Relaxed structures: BeSiN2

In BeSiN2, one Be atom in 8 was replaced by Sb or Au. All runs used one cell of 32 atoms, in which the atoms and the lattice relaxed.

Sb substituting for Be in BeSiN2 (Pna21), 1 in 8, spin-polarized, relaxed in HSE06:
32
Lattice="-5.069 0.0216 -4.7969 5.0768 0.0019 -4.8049 0.0152 -5.8239 -4.7866" pbc="T T T"
N 0.485 -5.029 -12.497
Si -0.449 -3.57 -12.071
N 2.628 -5.061 -10.456
N -0.615 -3.346 -10.376
N -2.882 -5.11 -10.137
Be 3.047 -3.625 -9.629
Be -2.128 -3.549 -9.626
Si 0.395 -2.183 -9.587
Sb 0.578 -5.199 -9.491
N 2.941 -3.702 -7.812
N -2.049 -3.595 -7.832
N 0.401 -2.246 -7.813
N -2.15 -0.667 -7.82
Si -2.852 -5.063 -7.308
N 0.399 -5.088 -7.331
Be -0.46 -0.755 -7.271
Be -2.975 -2.158 -7.223
Be 2.103 -2.189 -7.221
Si 2.147 -5.105 -7.088
Si -0.451 -3.596 -7.066
N -0.633 -0.941 -5.533
N -3.042 -2.208 -5.392
N 2.087 -2.123 -5.424
N -0.348 -3.56 -5.308
N 4.678 -0.752 -5.268
Be 0.432 -5.083 -4.79
Si 0.464 -2.127 -4.778
Si -2.2 -0.799 -4.821
Si 2.988 -0.716 -4.816
N -2.134 -0.737 -3.076
N 0.4 -2.167 -3.023
Be -0.436 -0.757 -2.251

Sb substituting for Be in BeSiN2 (Pna21), 1 in 8, spin-polarized, relaxed in PBEsol:
32
Lattice="-5.0796 0.0208 -4.8145 5.0843 0.0009 -4.8192 0.0138 -5.8251 -4.8037" pbc="T T T"
N 0.478 -5.04 -12.55
Si -0.457 -3.576 -12.118
N 2.634 -5.061 -10.493
N -0.626 -3.368 -10.41
N -2.899 -5.106 -10.166
Be -2.142 -3.557 -9.658
Be 3.045 -3.619 -9.656
Si 0.397 -2.195 -9.615
Sb 0.589 -5.181 -9.519
N -2.06 -3.59 -7.864
N 2.937 -3.698 -7.843
N 0.404 -2.243 -7.835
N -2.159 -0.674 -7.843
Si -2.863 -5.067 -7.34
N 0.391 -5.096 -7.345
Be -0.456 -0.749 -7.301
Be -2.983 -2.16 -7.246
Be 2.108 -2.193 -7.246
Si 2.145 -5.107 -7.11
Si -0.46 -3.593 -7.084
N -0.634 -0.931 -5.568
N 2.099 -2.132 -5.45
N -3.042 -2.216 -5.418
N -0.353 -3.557 -5.318
N 4.686 -0.757 -5.286
Be 0.431 -5.085 -4.806
Si 0.468 -2.113 -4.792
Si -2.201 -0.797 -4.84
Si 2.992 -0.723 -4.829
N -2.132 -0.745 -3.086
N 0.403 -2.161 -3.027
Be -0.443 -0.764 -2.261

Sb substituting for Be in BeSiN2 (Pna21), 1 in 8, spin-polarized, relaxed in r2SCAN:
32
Lattice="-5.0794 0.0165 -4.8218 5.0723 0.0078 -4.8141 0.0014 -5.8554 -4.8033" pbc="T T T"
N 0.462 -5.05 -12.54
Si -0.466 -3.582 -12.109
N 2.559 -5.082 -10.464
N -0.624 -3.339 -10.418
N -2.887 -5.141 -10.178
Be -2.135 -3.571 -9.663
Be 3.028 -3.64 -9.652
Si 0.372 -2.176 -9.625
Sb 0.518 -5.258 -9.527
N -2.058 -3.622 -7.85
N 0.39 -2.257 -7.852
N -2.169 -0.67 -7.854
N 2.936 -3.715 -7.831
Si -2.875 -5.089 -7.332
N 0.407 -5.106 -7.345
Be -2.989 -2.17 -7.252
Be -0.478 -0.772 -7.302
Be 2.097 -2.197 -7.246
Si 2.145 -5.124 -7.107
Si -0.452 -3.612 -7.096
N -0.658 -0.998 -5.581
N -3.06 -2.214 -5.41
N 2.081 -2.137 -5.441
N -0.359 -3.591 -5.332
N 4.66 -0.737 -5.281
Be 0.419 -5.107 -4.806
Si 0.451 -2.149 -4.8
Si -2.206 -0.806 -4.842
Si 2.966 -0.716 -4.824
N -2.134 -0.731 -3.089
N 0.396 -2.182 -3.04
Be -0.428 -0.755 -2.261

Sb substituting for Be in BeSiN2 (Pna21), 1 in 8, spin-polarized, relaxed in r2SCAN+D3(BJ):
32
Lattice="-5.0597 0.0195 -4.8029 5.0592 0.0056 -4.8022 0.0077 -5.8202 -4.7873" pbc="T T T"
N 0.47 -5.025 -12.505
Si -0.458 -3.564 -12.075
N 2.582 -5.052 -10.447
N -0.618 -3.336 -10.383
N -2.878 -5.106 -10.14
Be 3.026 -3.616 -9.626
Be -2.128 -3.549 -9.631
Si 0.382 -2.172 -9.591
Sb 0.55 -5.206 -9.491
N 2.927 -3.695 -7.812
N -2.049 -3.595 -7.832
N 0.396 -2.242 -7.821
N -2.153 -0.667 -7.823
Si -2.857 -5.06 -7.312
N 0.399 -5.082 -7.318
Be -0.465 -0.757 -7.28
Be -2.973 -2.157 -7.226
Be 2.094 -2.186 -7.224
Si 2.138 -5.098 -7.084
Si -0.451 -3.59 -7.068
N -0.642 -0.961 -5.554
N -3.04 -2.205 -5.395
N 2.081 -2.127 -5.428
N -0.355 -3.56 -5.31
N 4.652 -0.742 -5.266
Be 0.423 -5.078 -4.79
Si 0.458 -2.126 -4.781
Si -2.195 -0.798 -4.825
Si 2.962 -0.714 -4.81
N -2.126 -0.735 -3.078
N 0.398 -2.166 -3.025
Be -0.433 -0.756 -2.251

Au substituting for Be in BeSiN2 (Pna21), 1 in 8, spin-polarized, relaxed in HSE06:
32
Lattice="-5.0562 0.0046 -4.7173 5.0569 0.0085 -4.7181 -0.0019 -5.8514 -4.7097" pbc="T T T"
N 0.454 -5.055 -12.268
Si -0.456 -3.587 -11.827
N 2.47 -5.093 -10.128
N -0.601 -3.355 -10.121
N -2.899 -5.147 -9.997
Au 0.405 -5.154 -9.497
Be -2.13 -3.592 -9.439
Be 2.996 -3.649 -9.436
Si 0.407 -2.166 -9.428
N 2.943 -3.686 -7.659
N -2.07 -3.644 -7.659
N 0.396 -2.235 -7.674
N -2.148 -0.692 -7.687
N 0.423 -5.111 -7.403
Si -2.886 -5.097 -7.116
Be -2.967 -2.18 -7.078
Be 2.092 -2.18 -7.073
Be -0.466 -0.794 -7.099
Si 2.139 -5.116 -7.032
Si -0.437 -3.626 -7.015
N -0.618 -1.045 -5.403
N -0.336 -3.661 -5.265
N -3.018 -2.205 -5.29
N 2.071 -2.113 -5.297
N 4.671 -0.721 -5.225
Be 0.43 -5.123 -4.718
Si 0.436 -2.21 -4.717
Si -2.162 -0.79 -4.726
Si 2.998 -0.722 -4.728
N 0.396 -2.19 -2.97
N -2.133 -0.725 -2.976
Be -0.419 -0.746 -2.298

Au substituting for Be in BeSiN2 (Pna21), 1 in 8, spin-polarized, relaxed in PBEsol:
32
Lattice="-5.0645 0.0051 -4.7325 5.065 0.0085 -4.7331 -0.0018 -5.8541 -4.7245" pbc="T T T"
N 0.45 -5.066 -12.324
Si -0.457 -3.593 -11.868
N 2.474 -5.089 -10.162
N -0.605 -3.367 -10.154
N -2.908 -5.142 -10.024
Au 0.411 -5.16 -9.514
Be -2.137 -3.598 -9.468
Be 2.998 -3.642 -9.465
Si 0.412 -2.175 -9.458
N 2.943 -3.682 -7.688
N -2.079 -3.638 -7.688
N 0.402 -2.232 -7.695
N -2.149 -0.696 -7.707
N 0.416 -5.119 -7.412
Si -2.894 -5.099 -7.141
Si 2.139 -5.117 -7.054
Be -2.971 -2.18 -7.1
Be 2.097 -2.184 -7.096
Be -0.46 -0.785 -7.13
Si -0.442 -3.624 -7.034
N -0.616 -1.039 -5.433
N -0.342 -3.661 -5.275
N -3.016 -2.211 -5.312
N 2.08 -2.123 -5.319
N 4.68 -0.722 -5.243
Be 0.43 -5.126 -4.734
Si 0.442 -2.203 -4.73
Si -2.162 -0.785 -4.74
Si 3 -0.723 -4.742
N 0.401 -2.187 -2.974
N -2.131 -0.731 -2.981
Be -0.424 -0.749 -2.302

Au substituting for Be in BeSiN2 (Pna21), 1 in 8, spin-polarized, relaxed in r2SCAN:
32
Lattice="-5.0643 0.0049 -4.7336 5.0659 0.0084 -4.7353 -0.0012 -5.8643 -4.7263" pbc="T T T"
N 0.458 -5.064 -12.314
Si -0.454 -3.595 -11.868
N 2.48 -5.105 -10.17
N -0.6 -3.359 -10.162
N -2.9 -5.16 -10.035
Au 0.407 -5.168 -9.521
Be 3.001 -3.658 -9.47
Be -2.129 -3.6 -9.473
Si 0.408 -2.172 -9.461
N -2.071 -3.653 -7.686
N 2.951 -3.696 -7.687
N 0.396 -2.243 -7.703
N -2.152 -0.692 -7.716
N 0.426 -5.122 -7.414
Si -2.889 -5.108 -7.14
Si 2.145 -5.127 -7.055
Be -2.973 -2.185 -7.103
Be 2.096 -2.184 -7.099
Be -0.467 -0.796 -7.124
Si -0.436 -3.634 -7.039
N -0.622 -1.052 -5.424
N -0.335 -3.666 -5.286
N -3.025 -2.208 -5.308
N 2.074 -2.116 -5.315
N 4.677 -0.725 -5.24
Be 0.431 -5.134 -4.737
Si 0.437 -2.213 -4.734
Si -2.166 -0.791 -4.742
Si 3.001 -0.721 -4.744
N 0.395 -2.196 -2.984
N -2.138 -0.725 -2.989
Be -0.42 -0.749 -2.304

Au substituting for Be in BeSiN2 (Pna21), 1 in 8, spin-polarized, relaxed in r2SCAN+D3(BJ):
32
Lattice="-5.047 0.0049 -4.7166 5.0482 0.0081 -4.718 -0.0012 -5.8411 -4.7094" pbc="T T T"
N 0.454 -5.048 -12.271
Si -0.454 -3.582 -11.827
N 2.472 -5.083 -10.133
N -0.602 -3.347 -10.125
N -2.892 -5.137 -9.996
Au 0.405 -5.146 -9.486
Be -2.126 -3.586 -9.438
Be 2.99 -3.642 -9.436
Si 0.408 -2.165 -9.427
N 2.937 -3.679 -7.661
N -2.066 -3.636 -7.66
N 0.397 -2.232 -7.674
N -2.144 -0.691 -7.686
N 0.421 -5.103 -7.386
Si -2.88 -5.088 -7.116
Be -2.962 -2.176 -7.078
Be 2.089 -2.177 -7.074
Be -0.463 -0.791 -7.101
Si 2.136 -5.107 -7.029
Si -0.437 -3.619 -7.012
N -0.619 -1.048 -5.409
N -0.336 -3.653 -5.263
N -3.013 -2.202 -5.291
N 2.069 -2.11 -5.298
N 4.663 -0.721 -5.222
Be 0.43 -5.114 -4.718
Si 0.437 -2.203 -4.716
Si -2.157 -0.788 -4.725
Si 2.992 -0.719 -4.727
N 0.396 -2.186 -2.971
N -2.127 -0.725 -2.977
Be -0.419 -0.747 -2.295
